Computed properties of Co3Ni3Cu10 (Cmmm)

Co3Ni3Cu10 was built from Ni3Cu5 (Fmmm) by replacing 50% of the Ni by Co in an ordered pattern.

r2SCAN: meta-GGA DFT (VASP), gave the structure
PBEsol: plane-wave DFT (VASP), relaxed for itself
PET-OMat-S: machine-learned potential, relaxed for itself

Computing times, on virtual CPUs of a shared AMD EPYC server
Method | k-points | One run
r2SCAN (VASP) | 7×6×6 | not given
r2SCAN (GPAW) | 7×6×6 | 35 min on 8 CPUs
PBEsol (VASP) | 7×6×6 | not given
rMS-RPBEl (VASP) | 7×6×6 | not given
PET-OMat-S | n/a | under 1 s on 1 CPU
One run is the wall time to compute the 16-atom cell from scratch, at fixed geometry with those k-points, plus any analysis of its bands, orbitals and charges, which differs between methods.

r2SCAN tends to overstate a metal's moments. The density of states is a broadened average over interpolated bands, and can be 20% or more from the value at the Fermi level itself. The spins were started parallel, and another order may lie lower.

The crystal is orthorhombic, Cmmm (No. 65), with a = 7.202 Å, b = 10.048 Å, c = 4.997 Å. Its sites are Co 2a (0, 0, 0), 4j (0, 0.2529, 1/2); Ni 2c (0, 1/2, 1/2), 4i (0, 0.2481, 0); Cu 2d (0, 0, 1/2), 2b (0, 1/2, 0), 16r (0.251, 0.1254, 0.250).

Property | Method and value
Formation energy (eV/atom) | r2SCAN gives 0.112, PBEsol gives 0.131, PET-OMat-S gives 0.119
Spin moment per atom (μB) | r2SCAN gives 0.44, PBEsol gives 0.35
Volume per atom (Å³) | r2SCAN gives 11.30, PBEsol gives 10.99, PET-OMat-S gives 11.44
Bulk modulus (GPa) | PET-OMat-S gives 159
Density of states within 0.4 eV of E_F (states/eV per atom) | r2SCAN gives 0.68, PBEsol gives 1.09

It has no band gap in r2SCAN, and the states at the Fermi level are mainly Co d, Ni d and Cu d. In GPAW, r2SCAN gives a density of states within 0.4 eV of E_F of 0.61 states/eV per atom.

At 0 K, PET-OMat-S finds no imaginary vibration in a supercell of 32 atoms. In r2SCAN it is unstable against its elements.